Relaxed structures: Ni3Sn2Bi2

In Ni3Sn2Bi2 at 9 GPa, every Ni atom was replaced by Pd or Au. Each began in the structure of Ni3Sn2Bi2, and the atoms and the lattice relaxed at 9 GPa within its symmetry.

Ni3Sn2Bi2 (Cm), at 9 GPa, relaxed in LDA (SIESTA):
{"group": "Cm", "cell": {"a": 12.065, "b": 4.003, "c": 5.24, "beta": 105.38}, "sites": [["Bi", "2a", 0.0695, 0.5, 0.3177], ["Bi", "2a", 0.3318, 0.5, 0.1891], ["Ni", "2a", 0.0023, 0, 0.9819], ["Ni", "2a", 0.2188, 0, 0.3391], ["Ni", "2a", 0.2817, 0.5, 0.6658], ["Sn", "2a", 0.1718, 0, 0.8089], ["Sn", "2a", 0.424, 0, 0.6976]]}

Pd3Sn2Bi2 (Cm), at 9 GPa, relaxed in PBEsol (VASP):
{"group": "Cm", "cell": {"a": 12.599, "b": 4.23, "c": 5.493, "beta": 106.31}, "sites": [["Bi", "2a", 0.0656, 0.5, 0.3218], ["Bi", "2a", 0.3355, 0.5, 0.2013], ["Pd", "2a", 0.0028, 0, 0.9731], ["Pd", "2a", 0.2182, 0, 0.3264], ["Pd", "2a", 0.2777, 0.5, 0.6798], ["Sn", "2a", 0.1751, 0, 0.8091], ["Sn", "2a", 0.4251, 0, 0.6886]]}

Pd3Sn2Bi2 (Cm), at 9 GPa, relaxed in LDA (SIESTA):
{"group": "Cm", "cell": {"a": 12.557, "b": 4.204, "c": 5.499, "beta": 106.57}, "sites": [["Bi", "2a", 0.065, 0.5, 0.323], ["Bi", "2a", 0.3348, 0.5, 0.1994], ["Pd", "2a", 0.0031, 0, 0.9728], ["Pd", "2a", 0.2172, 0, 0.3288], ["Pd", "2a", 0.2788, 0.5, 0.6776], ["Sn", "2a", 0.1757, 0, 0.8108], ["Sn", "2a", 0.4254, 0, 0.6875]]}

Au3Sn2Bi2 (Cm), at 9 GPa, relaxed in PBEsol (VASP):
{"group": "Cm", "cell": {"a": 12.92, "b": 4.297, "c": 6.031, "beta": 112.33}, "sites": [["Au", "2a", 0.0043, 0, 0.9705], ["Au", "2a", 0.2179, 0, 0.3372], ["Au", "2a", 0.2771, 0.5, 0.6866], ["Bi", "2a", 0.0528, 0.5, 0.3168], ["Bi", "2a", 0.335, 0.5, 0.2017], ["Sn", "2a", 0.1753, 0, 0.8144], ["Sn", "2a", 0.4377, 0, 0.6728]]}

Au3Sn2Bi2 (Cm), at 9 GPa, relaxed in LDA (SIESTA):
{"group": "Cm", "cell": {"a": 12.789, "b": 4.32, "c": 6.012, "beta": 111.91}, "sites": [["Au", "2a", 0.0048, 0, 0.9697], ["Au", "2a", 0.2166, 0, 0.3418], ["Au", "2a", 0.278, 0.5, 0.6815], ["Bi", "2a", 0.0504, 0.5, 0.3142], ["Bi", "2a", 0.333, 0.5, 0.2001], ["Sn", "2a", 0.1782, 0, 0.817], ["Sn", "2a", 0.4389, 0, 0.6757]]}
